Relaxed structures: GeSiCSn

In GeSiCSn, a fraction x of the Ge atoms was replaced by Pb. Every composition used one cell of 16 atoms with 4 of these sites, and the atoms and the lattice relaxed.

GeSiCSn (C2), relaxed in r2SCAN (VASP):
{"group": "C2", "cell": {"a": 7.437, "b": 10.379, "c": 5.165, "beta": 133.98}, "sites": [["C", "2a", 0, 0.3533, 0], ["C", "2b", 0, 0.1468, 0.5], ["Ge", "2a", 0, 0.8592, 0], ["Ge", "2b", 0, 0.6407, 0.5], ["Si", "4c", 0.1793, 0.25, 0.4293], ["Sn", "4c", 0.25, 0, 0.9383]]}

GeSiCSn (started in C2), relaxed in PBEsol (VASP) (doubtful: it relaxed to a cell whose proportions differ from the given one's by over 8%):
{"group": "I2_12_12_1", "cell": {"a": 5.157, "b": 5.356, "c": 10.296}, "sites": [["C", "4c", 0, 0.25, 0.3964], ["Ge", "4c", 0, 0.25, 0.8918], ["Si", "4b", 0.25, 0.0726, 0.5], ["Sn", "4a", 0.1866, 0.5, 0.25]]}

PbGe3Si4C4Sn4 (C2), relaxed in PBEsol (VASP) (doubtful: it relaxed to a cell whose proportions differ from the given one's by over 8%):
{"group": "C2", "cell": {"a": 7.521, "b": 10.39, "c": 7.58, "beta": 92.44}, "sites": [["C", "2a", 0, 0.0211, 0], ["C", "2b", 0, 0.525, 0.5], ["C", "4c", 0.2488, 0.7282, 0.758], ["Ge", "2a", 0, 0.5176, 0], ["Ge", "4c", 0.2476, 0.2342, 0.7522], ["Pb", "2b", 0, 0.0167, 0.5], ["Si", "4c", 0.0357, 0.6254, 0.7136], ["Si", "4c", 0.0387, 0.129, 0.1985], ["Sn", "4c", 0.203, 0.3658, 0.4634], ["Sn", "4c", 0.2167, 0.8772, 0.9693]]}

PbGeSi2C2Sn2 (C2), relaxed in r2SCAN (VASP):
{"group": "C2", "cell": {"a": 7.611, "b": 10.567, "c": 5.303, "beta": 133.18}, "sites": [["C", "2a", 0, 0.8486, 0], ["C", "2b", 0, 0.6478, 0.5], ["Ge", "2b", 0, 0.139, 0.5], ["Pb", "2a", 0, 0.3588, 0], ["Si", "4c", 0.1623, 0.746, 0.3997], ["Sn", "4c", 0.2364, 0.0069, 0.069]]}

PbGeSi2C2Sn2 (C2), relaxed in PBEsol (VASP) (doubtful: it relaxed to a cell whose proportions differ from the given one's by over 8%):
{"group": "C2", "cell": {"a": 7.61, "b": 10.437, "c": 5.3, "beta": 133.08}, "sites": [["C", "2a", 0, 0.8495, 0], ["C", "2b", 0, 0.6476, 0.5], ["Ge", "2b", 0, 0.14, 0.5], ["Pb", "2a", 0, 0.357, 0], ["Si", "4c", 0.1602, 0.7456, 0.397], ["Sn", "4c", 0.2365, 0.0073, 0.071]]}

Pb3GeSi4C4Sn4 (C2), relaxed in PBEsol (VASP) (doubtful: it relaxed to a cell whose proportions differ from the given one's by over 8%):
{"group": "C2", "cell": {"a": 7.776, "b": 10.488, "c": 7.853, "beta": 92.89}, "sites": [["C", "2a", 0, 0.9751, 0], ["C", "2b", 0, 0.4744, 0.5], ["C", "4c", 0.2485, 0.2767, 0.7433], ["Ge", "2b", 0, 0.9829, 0.5], ["Pb", "2a", 0, 0.4888, 0], ["Pb", "4c", 0.2463, 0.2659, 0.2469], ["Si", "4c", 0.1991, 0.8731, 0.0564], ["Si", "4c", 0.2086, 0.3812, 0.5486], ["Sn", "4c", 0.0519, 0.6268, 0.3056], ["Sn", "4c", 0.0531, 0.1157, 0.7857]]}

PbSiCSn (C2), relaxed in r2SCAN (VASP):
{"group": "C2", "cell": {"a": 7.936, "b": 10.719, "c": 5.471, "beta": 133.57}, "sites": [["C", "2a", 0, 0.846, 0], ["C", "2b", 0, 0.654, 0.5], ["Pb", "2a", 0, 0.3627, 0], ["Pb", "2b", 0, 0.1373, 0.5], ["Si", "4c", 0.1446, 0.75, 0.3946], ["Sn", "4c", 0.2499, 0, 0.1103]]}

PbSiCSn (C2), relaxed in PBEsol (VASP) (doubtful: it relaxed to a cell whose proportions differ from the given one's by over 8%):
{"group": "C2", "cell": {"a": 7.954, "b": 10.523, "c": 5.481, "beta": 133.55}, "sites": [["C", "2a", 0, 0.8468, 0], ["C", "2b", 0, 0.6532, 0.5], ["Pb", "2a", 0, 0.3616, 0], ["Pb", "2b", 0, 0.1384, 0.5], ["Si", "4c", 0.1432, 0.75, 0.3932], ["Sn", "4c", 0.25, 0.5, 0.8881]]}
